Computed properties of MgTi11Si8 (P4/m)

The starting structure is that of ScHf5Si4 (P4/m), with Sc replaced by equal parts of Mg and Ti and Hf replaced by Ti in one ordered arrangement.

PBE: plane-wave DFT (GPAW), gave the structure
PET-MAD-S 1.6: machine-learned potential, relaxed for itself
r2SCAN: meta-GGA DFT (VASP), at the PBE geometry

Computing times, on virtual CPUs of a shared server
Method | k-points | One run
PBE (GPAW) | 4×4×4 | 4.6 min on 8 CPUs
r2SCAN (VASP) | 4×4×4 | not given
PET-MAD-S 1.6 | n/a | under 1 s on 1 CPU
One run is the wall time to compute the 20-atom cell from scratch, at fixed geometry with those k-points, plus any analysis of its bands, orbitals and charges, which differs between methods.

The density of states is a broadened average over interpolated bands, and can be 20% or more from the value at the Fermi level itself. The k-mesh alone can make changes of about 3% in the density of states, so its trend here is hardly resolved.

Property | PBE | PET-MAD-S 1.6 | r2SCAN
Formation energy (eV/atom) | −0.706 | −0.765 | n/a
Volume per atom (Å³) | 15.44 | 15.37 | n/a
Bulk modulus (GPa) | n/a | 125 | n/a
Density of states within 0.4 eV of E_F (states/eV per atom) | 0.75 | n/a | 0.69

It has no band gap in PBE, and the states at the Fermi level are mainly Ti d.

At 0 K, PET-MAD-S 1.6 finds no imaginary vibration at the zone centre.

Tetragonal, P4/m (No. 83), with a = 6.709 Å, c = 6.862 Å
Mg 1c (1/2, 1/2, 0)
Si 4j (0.371, 0.121, 0), 4k (0.373, 0.129, 1/2)
Ti 8l (0.169, 0.325, 0.251), 1a (0, 0, 0), 1d (1/2, 1/2, 1/2), 1b (0, 0, 1/2)